Ti2MoRh (Fm-3m)

This crystal was derived from Ti2MoCo (Fm-3m) by replacing Co by Rh.

r2SCAN: meta-GGA DFT (VASP), gave the structure
HSE06: hybrid DFT (VASP), at the r2SCAN geometry
PBEsol: plane-wave DFT (GPAW), relaxed for itself
RPA@r2SCAN: random-phase approximation (VASP), at the r2SCAN geometry

Computing times, on virtual CPUs of a shared AMD EPYC server
Method | k-points | One run
r2SCAN (VASP) | 10×10×10 | not given
r2SCAN (GPAW) | 10×10×10 | 2.8 min on 4 CPUs
PBEsol (GPAW) | 10×10×10 | 93 s on 2 CPUs
LAK (VASP) | 10×10×10 | not given
OFR2 (VASP) | 10×10×10 | not given
HSE06 (VASP) | 8×8×8 | not given
RPA@r2SCAN (VASP) | n/a | not given
PBEsol+DMFT (w2dynamics) | 16×16×16 | not given
One run is the wall time to compute the 4-atom cell from scratch, at fixed geometry with those k-points, plus any analysis of its bands, orbitals and charges, which differs between methods. HSE06 (VASP) takes its exact exchange from every second k-point along each axis. The RPA's time for a cell covers about twenty starts of its program, on the primitive cell and several k-meshes, which count as one run. DMFT's k-points and times are for primitive cells, which can have fewer atoms, and one run covers its bands and all the iterations of its loop.

The RPA's numerical error is about 5 meV per atom in a crystal with a clear gap and 15 in one without, or at times three times that, so it doesn't resolve smaller differences. The Fermi velocity is from interpolated bands, which at times puts it 10 to 20% too low. HSE06 tends to make a metal's bands too wide and its moments too large, so a GGA is often nearer to measurement. The density of states is a broadened average over interpolated bands, and can be 20% or more from the value at the Fermi level itself.

{"space_group": "Fm-3m (No. 225)", "abc_angstrom": [6.223, 6.223, 6.223], "angles": [90, 90, 90], "sites": [["Ti", "8c", 0.25, 0.25, 0.25], ["Rh", "4b", 0, 0, 0.5], ["Mo", "4a", 0, 0, 0]]}

At 0 K, the machine-learned potential PET-OMat-S finds no imaginary vibration in a supercell of 32 atoms.

Property | Method and value
Formation energy (eV/atom) | r2SCAN gives −0.548, PBEsol gives −0.522, RPA@r2SCAN gives −0.485
Volume per atom (Å³) | r2SCAN gives 15.06, PBEsol gives 14.70
Density of states at E_F (states/eV per atom) | r2SCAN gives 0.89, HSE06 gives 0.60, PBEsol gives 0.92
Mean Fermi velocity (10⁵ m/s) | r2SCAN gives 3.7, HSE06 gives 4.9, PBEsol gives 3.5

It has no band gap in r2SCAN, and the states at the Fermi level are mainly Mo d and Ti d. It has none in HSE06 either. Dynamical mean-field theory (PBEsol+DMFT in w2dynamics; U = 3.2 eV and J = 0.53 eV on Mo d; U = 4.5 eV and J = 0.67 eV on Rh d; U = 3.7 eV and J = 0.57 eV on Ti d) describes the paramagnet at 600 K. Such results depend on U and J. The paramagnet is a Fermi liquid. It has a mass enhancement of 1.1 and no large unscreened d moment.